Relaxed structures: HfBi2Sb

In HfBi2Sb, every Hf atom was replaced by Sc, Ti or Zr. Each began in the structure of HfBi2Sb, and the atoms and the lattice relaxed within its symmetry.

HfBi2Sb (Cmc21), relaxed in HSE06 (our DFT code):
{"group": "Cmc2_1", "cell": {"a": 4.037, "b": 10.741, "c": 9.75}, "sites": [["Bi", "4a", 0, 0.0635, 0.2493], ["Bi", "4a", 0, 0.3748, 0.0259], ["Hf", "4a", 0, 0.2264, 0.7524], ["Sb", "4a", 0, 0.3503, 0.4724]]}

HfBi2Sb (Cmc21), relaxed in AM05 (SIESTA):
{"group": "Cmc2_1", "cell": {"a": 4.008, "b": 10.796, "c": 9.739}, "sites": [["Bi", "4a", 0, 0.0624, 0.2493], ["Bi", "4a", 0, 0.3749, 0.0292], ["Hf", "4a", 0, 0.2268, 0.7518], ["Sb", "4a", 0, 0.3496, 0.4698]]}

ScBi2Sb (Cmc21), relaxed in PBEsol (our DFT code):
{"group": "Cmc2_1", "cell": {"a": 3.957, "b": 10.772, "c": 9.893}, "sites": [["Bi", "4a", 0, 0.0588, 0.2482], ["Bi", "4a", 0, 0.3734, 0.0277], ["Sb", "4a", 0, 0.3476, 0.4727], ["Sc", "4a", 0, 0.223, 0.7514]]}

ScBi2Sb (Cmc21), relaxed in HSE06 (our DFT code):
{"group": "Cmc2_1", "cell": {"a": 4.127, "b": 10.486, "c": 10.125}, "sites": [["Bi", "4a", 0, 0.0528, 0.2492], ["Bi", "4a", 0, 0.3778, 0.0339], ["Sb", "4a", 0, 0.3363, 0.4668], ["Sc", "4a", 0, 0.2324, 0.75]]}

ScBi2Sb (Cmc21), relaxed in AM05 (SIESTA):
{"group": "Cmc2_1", "cell": {"a": 3.976, "b": 10.873, "c": 9.993}, "sites": [["Bi", "4a", 0, 0.0579, 0.2486], ["Bi", "4a", 0, 0.3731, 0.0288], ["Sb", "4a", 0, 0.3474, 0.4714], ["Sc", "4a", 0, 0.224, 0.7512]]}

TiBi2Sb (Cmc21), relaxed in PBEsol (our DFT code):
{"group": "Cmc2_1", "cell": {"a": 3.933, "b": 10.586, "c": 9.413}, "sites": [["Bi", "4a", 0, 0.0657, 0.2488], ["Bi", "4a", 0, 0.3705, 0.0329], ["Sb", "4a", 0, 0.3506, 0.4664], ["Ti", "4a", 0, 0.2281, 0.7519]]}

TiBi2Sb (Cmc21), relaxed in HSE06 (our DFT code):
{"group": "Cmc2_1", "cell": {"a": 3.96, "b": 10.602, "c": 9.464}, "sites": [["Bi", "4a", 0, 0.0683, 0.2491], ["Bi", "4a", 0, 0.3707, 0.0297], ["Sb", "4a", 0, 0.3512, 0.4679], ["Ti", "4a", 0, 0.2291, 0.7533]]}

TiBi2Sb (Cmc21), relaxed in AM05 (SIESTA):
{"group": "Cmc2_1", "cell": {"a": 3.961, "b": 10.672, "c": 9.498}, "sites": [["Bi", "4a", 0, 0.0646, 0.249], ["Bi", "4a", 0, 0.3703, 0.0343], ["Sb", "4a", 0, 0.3501, 0.4648], ["Ti", "4a", 0, 0.2296, 0.7519]]}

ZrBi2Sb (Cmc21), relaxed in PBEsol (our DFT code):
{"group": "Cmc2_1", "cell": {"a": 3.994, "b": 10.757, "c": 9.721}, "sites": [["Bi", "4a", 0, 0.0647, 0.2488], ["Bi", "4a", 0, 0.3734, 0.0266], ["Sb", "4a", 0, 0.352, 0.4727], ["Zr", "4a", 0, 0.2236, 0.7519]]}

ZrBi2Sb (Cmc21), relaxed in HSE06 (our DFT code):
{"group": "Cmc2_1", "cell": {"a": 4.04, "b": 10.764, "c": 9.766}, "sites": [["Bi", "4a", 0, 0.0664, 0.2491], ["Bi", "4a", 0, 0.3737, 0.0242], ["Sb", "4a", 0, 0.3526, 0.474], ["Zr", "4a", 0, 0.224, 0.7526]]}

ZrBi2Sb (Cmc21), relaxed in AM05 (SIESTA):
{"group": "Cmc2_1", "cell": {"a": 4.012, "b": 10.84, "c": 9.809}, "sites": [["Bi", "4a", 0, 0.0638, 0.249], ["Bi", "4a", 0, 0.374, 0.0273], ["Sb", "4a", 0, 0.3508, 0.4718], ["Zr", "4a", 0, 0.2248, 0.7519]]}

TiBi2Sb (Cmc21), held on the lattice of HfBi2Sb, relaxed in r2SCAN (our DFT code):
{"group": "Cmc2_1", "cell": {"a": 4.086, "b": 10.75, "c": 9.774}, "sites": [["Bi", "4a", 0, 0.068, 0.249], ["Bi", "4a", 0, 0.3724, 0.0312], ["Sb", "4a", 0, 0.3445, 0.4673], ["Ti", "4a", 0, 0.2325, 0.7525]]}

TiBi2Sb (Cmc21), held on the lattice of HfBi2Sb, relaxed in PBEsol (our DFT code):
{"group": "Cmc2_1", "cell": {"a": 3.993, "b": 10.731, "c": 9.678}, "sites": [["Bi", "4a", 0, 0.0662, 0.249], ["Bi", "4a", 0, 0.3724, 0.0329], ["Sb", "4a", 0, 0.3459, 0.4662], ["Ti", "4a", 0, 0.2306, 0.752]]}

TiBi2Sb (Cmc21), held on the lattice of HfBi2Sb, relaxed in HSE06 (our DFT code):
{"group": "Cmc2_1", "cell": {"a": 4.038, "b": 10.739, "c": 9.749}, "sites": [["Bi", "4a", 0, 0.0683, 0.2494], ["Bi", "4a", 0, 0.3712, 0.0298], ["Sb", "4a", 0, 0.3463, 0.4675], ["Ti", "4a", 0, 0.234, 0.7533]]}

TiBi2Sb (Cmc21), held on the lattice of HfBi2Sb, relaxed in AM05 (SIESTA):
{"group": "Cmc2_1", "cell": {"a": 4.008, "b": 10.796, "c": 9.74}, "sites": [["Bi", "4a", 0, 0.0647, 0.2493], ["Bi", "4a", 0, 0.3717, 0.0347], ["Sb", "4a", 0, 0.3461, 0.4641], ["Ti", "4a", 0, 0.2318, 0.7519]]}
